Ru3CuAl6 (P3m1)

Ru3CuAl6 was built from Ni3CuAl6 (P3m1; itself made from Al3Ni2 by substitution) by replacing Ni by Ru.

Structure relaxed by r2SCAN in the program VASP. Relaxed separately: PBEsol (GPAW) and the machine-learned potential MACE-MPA-0.

Computing times, on virtual CPUs of a shared Intel Xeon server
Method | k-points | One run
r2SCAN (VASP) | 10×10×4 | not given
r2SCAN (GPAW) | 10×10×4 | 3.4 min on 8 CPUs
PBEsol (GPAW) | 10×10×4 | 68 s on 8 CPUs
rMS-RPBEl (VASP) | 10×10×4 | not given
MACE-MPA-0 | n/a | under 1 s on 1 CPU
One run is the wall time to compute the 10-atom cell from scratch, at fixed geometry with those k-points, plus any analysis of its bands, orbitals and charges, which differs between methods.

The density of states is a broadened average over interpolated bands, and can be 20% or more from the value at the Fermi level itself.

The crystal is trigonal (P3m1). Its primitive cell in POSCAR format:
Ru3CuAl6
1.0
3.6174 0 -2.0885
-3.6174 0 -2.0885
0 10.1036 0
Al Ru Cu
6 3 1
Direct
0.3333 0.6667 0.0172
0.6667 0.3333 0.3182
0 0 0.1759
0.3333 0.6667 0.511
0.6667 0.3333 0.8176
0 0 0.6751
0.6667 0.3333 0.0668
0 0 0.4209
0.6667 0.3333 0.5727
0 0 0.9247

Formation energy (eV/atom): r2SCAN gives −0.473, PBEsol gives −0.392, MACE-MPA-0 gives −0.449
Volume per atom (Å³): r2SCAN gives 15.27, PBEsol gives 15.25, MACE-MPA-0 gives 15.60
Bulk modulus (GPa): MACE-MPA-0 gives 132
Density of states at E_F (states/eV per atom): r2SCAN gives 0.45, PBEsol gives 0.50

It has no band gap in r2SCAN, and the states at the Fermi level are mainly Ru d.

At 0 K, MACE-MPA-0 finds no imaginary vibration in a supercell of 40 atoms.